Relaxed structures: AgCu2TiS4

In AgCu2TiS4, one S atom in 16 was replaced by P, As or Br. All runs used one cell of 32 atoms, in which the atoms and the lattice relaxed.

AgCu2TiS4 (I-42m), relaxed in r2SCAN:
{"group": "I-42m", "cell": {"a": 5.413, "c": 10.761}, "sites": [["Ag", "2a", 0, 0, 0], ["Cu", "4d", 0, 0.5, 0.25], ["S", "8i", 0.2314, 0.2314, 0.6341], ["Ti", "2b", 0, 0, 0.5]]}

AgCu2TiS4 (I-42m), relaxed in PBEsol:
{"group": "I-42m", "cell": {"a": 5.304, "c": 10.833}, "sites": [["Ag", "2a", 0, 0, 0], ["Cu", "4d", 0, 0.5, 0.25], ["S", "8i", 0.2336, 0.2336, 0.6344], ["Ti", "2b", 0, 0, 0.5]]}

AgCu2TiS4 (I-42m), relaxed in HSE06:
{"group": "I-42m", "cell": {"a": 5.484, "c": 10.67}, "sites": [["Ag", "2a", 0, 0, 0], ["Cu", "4d", 0, 0.5, 0.25], ["S", "8i", 0.2293, 0.2293, 0.6319], ["Ti", "2b", 0, 0, 0.5]]}

P substituting for S in AgCu2TiS4 (I-42m), 1 in 16, relaxed in r2SCAN:
32
Lattice="5.3091 5.3091 0 -5.3219 5.3219 -0.0989 0.093 5.2161 10.7758" pbc="T T T"
Ti -2.602 7.911 -0.099
Ag 0.106 5.203 0.071
S -3.803 6.631 1.356
S -1.322 9.112 1.356
S -1.53 3.919 1.488
S 1.391 6.839 1.488
Cu 0.041 2.684 2.469
Cu 2.625 5.269 2.469
Cu -2.841 5.193 2.896
Cu 0.116 8.15 2.896
S 4.389 6.23 3.693
S 1.268 4.041 3.834
S -1.232 6.541 4.012
P 0.534 10.084 4.06
Ag 2.262 8.356 4.87
Ti 0.08 5.23 5.329
Ag -2.765 8.074 5.372
Ti -0.553 11.171 5.962
S 1.612 6.467 6.562
S 4.152 9.006 6.562
S -1.054 9.17 6.84
S 1.448 11.672 6.84
Cu 0.276 7.698 7.99
Cu 2.92 10.342 7.99
Cu -2.495 10.476 7.985
Cu 0.142 13.114 7.985
S -1.294 6.603 9.242
S -3.785 9.094 9.226
S 1.585 9.033 9.299
S -1.237 11.855 9.311
Ti -2.544 7.853 10.712
Ag 0.085 5.225 10.759

P substituting for S in AgCu2TiS4 (I-42m), 1 in 16, relaxed in PBEsol:
32
Lattice="5.1821 5.1821 0 -5.207 5.207 -0.1199 0.1065 5.0756 10.7262" pbc="T T T"
Ti -2.603 7.785 -0.075
Ag 5.071 5.293 0.021
Ag 0.195 4.987 0.064
S -3.692 6.415 1.369
S -1.233 8.874 1.369
S -1.513 3.868 1.462
S 1.314 6.695 1.462
Cu 0.035 2.608 2.371
Cu 2.574 5.147 2.371
Cu -2.779 5.039 2.947
Cu 0.143 7.961 2.947
S 4.238 6.126 3.672
S 1.219 3.963 3.756
S -1.236 6.419 4.038
P 0.483 9.881 4.136
Ag 2.243 8.122 4.754
Ti 0.093 5.089 5.323
Ag -2.778 7.96 5.327
Ti -0.668 11.032 5.949
S 1.705 6.276 6.497
S 4.089 8.659 6.497
S -1.04 8.963 6.774
S 1.401 11.405 6.774
Cu 0.315 7.48 7.823
Cu 2.885 10.05 7.823
Cu -2.401 10.217 8.021
Cu 0.147 12.766 8.021
S -1.233 6.415 9.08
S 1.57 8.795 9.154
S -3.723 8.906 9.24
S -1.188 11.552 9.367
Ti -2.433 7.615 10.638

P substituting for S in AgCu2TiS4 (I-42m), 1 in 16, relaxed in HSE06:
32
Lattice="5.3802 5.3802 0 -5.4154 5.4154 -0.0792 0.0642 5.316 10.7039" pbc="T T T"
Ag 0.095 5.285 0.09
S -3.879 6.742 1.338
S -1.362 9.259 1.338
S -1.575 3.97 1.478
S 1.41 6.955 1.478
Cu 0.084 2.771 2.388
Cu 2.609 5.296 2.388
Cu -2.894 5.285 2.85
Cu 0.095 8.274 2.85
S 4.482 6.279 3.658
S 1.268 4.112 3.842
S -1.26 6.64 4.013
P 0.484 10.276 4.032
Ag 2.169 8.592 5.044
Ti 0.057 5.323 5.285
Ag -2.816 8.196 5.356
Ti -0.57 11.331 5.945
S 1.567 6.57 6.507
S 4.191 9.194 6.507
S -1.085 9.347 6.786
S 1.413 11.845 6.786
Cu -2.569 10.655 7.938
Cu 0.106 13.329 7.938
Cu 0.242 7.831 7.981
Cu 2.929 10.519 7.981
S -1.372 6.753 9.234
S -3.852 9.232 9.179
S 1.593 9.167 9.297
S -1.302 12.062 9.273
Ag -5.33 10.71 10.564
Ti -2.574 13.334 10.615
Ti -2.622 8.002 10.659

Br substituting for S in AgCu2TiS4 (I-42m), 1 in 16, relaxed in r2SCAN:
32
Lattice="5.4828 5.4828 0 -5.457 5.457 0.0355 -0.0233 5.5061 10.7339" pbc="T T T"
Ag -0.127 5.61 0.04
S -1.402 3.934 1.436
S 1.548 6.884 1.436
S -4.023 6.957 1.429
S -1.474 9.506 1.429
Cu -2.409 5.718 2.312
Cu -0.235 7.892 2.312
Cu 0.051 2.752 2.742
Cu 2.731 5.432 2.742
S 4.27 6.695 3.894
S 1.274 4.208 3.992
S -1.244 6.727 3.955
Br 1.372 9.593 4.058
Ti 0.002 5.481 5.412
Ag -2.682 8.165 5.405
Ti -0.014 10.98 5.483
Ag 3.123 7.843 5.72
S 1.159 6.826 6.851
S -1.315 9.733 6.851
S 4.14 9.806 6.851
S 1.232 12.281 6.851
Cu -0.045 8.297 8.132
Cu -2.798 10.997 8.062
Cu 2.669 11.011 8.132
Cu -0.031 13.764 8.062
S -1.505 6.988 9.317
S -4.018 9.501 9.318
S -1.545 12.511 9.262
S 1.381 9.585 9.364
Ag -0.019 5.501 10.702
Ti -2.762 8.245 10.746
Ti 2.686 8.28 10.713

Br substituting for S in AgCu2TiS4 (I-42m), 1 in 16, relaxed in PBEsol:
32
Lattice="5.3776 5.3776 0 -5.3614 5.3614 0.031 -0.023 5.4007 10.735" pbc="T T T"
Ag -0.224 5.601 0.092
S -1.356 3.845 1.441
S 1.533 6.734 1.441
S -3.985 6.823 1.42
S -1.446 9.363 1.42
Cu -2.322 5.656 2.251
Cu -0.278 7.7 2.251
Cu 0.055 2.692 2.761
Cu 2.686 5.322 2.761
S 4.174 6.581 3.901
S 1.28 4.098 4.001
S -1.212 6.59 3.953
Br 1.346 9.409 4.04
Ti 0.015 5.363 5.426
Ag -2.615 7.993 5.398
Ti -0.015 10.77 5.479
Ag 3.075 7.681 5.737
S 1.109 6.748 6.862
S -1.286 9.509 6.855
S 4.007 9.646 6.862
S 1.247 12.041 6.855
Cu -2.753 10.806 7.974
Cu -0.051 13.508 7.974
Cu -0.046 8.159 8.2
Cu 2.597 10.802 8.2
S -3.947 9.324 9.234
S -1.53 12.286 9.201
S -1.454 6.832 9.367
S 1.299 9.457 9.454
Ti -2.737 8.115 10.739
Ti 2.648 8.108 10.718
Ag -5.319 10.697 10.721

Br substituting for S in AgCu2TiS4 (I-42m), 1 in 16, relaxed in HSE06:
32
Lattice="5.5749 5.5749 0 -5.5668 5.5668 0.0603 -0.0579 5.6328 10.5491" pbc="T T T"
Ag 5.572 5.578 0.004
S -1.448 4.031 1.376
S 1.544 7.023 1.376
S -4.106 7.129 1.43
S -1.554 9.681 1.43
Cu -2.519 5.797 2.28
Cu -0.222 8.094 2.28
Cu 0.022 2.838 2.704
Cu 2.737 5.553 2.704
S 4.316 6.833 3.852
S -1.29 6.865 3.894
S 1.249 4.325 3.966
Br 1.343 9.807 4.016
Ti -0.037 5.612 5.32
Ag -2.759 8.334 5.317
Ti -0.054 11.204 5.403
Ag 3.174 7.976 5.701
S 1.153 6.944 6.727
S -1.366 9.951 6.724
S 4.206 9.997 6.727
S 1.199 12.515 6.724
Cu -0.074 8.45 7.995
Cu -2.875 11.22 7.973
Cu 2.699 11.224 7.995
Cu -0.07 14.025 7.973
S -1.57 7.145 9.179
S -4.128 9.703 9.22
S 1.433 9.717 9.163
S -1.619 12.768 9.167
Ti 2.708 8.441 10.544
Ag -0.108 11.257 10.511
Ti -2.846 8.421 10.561
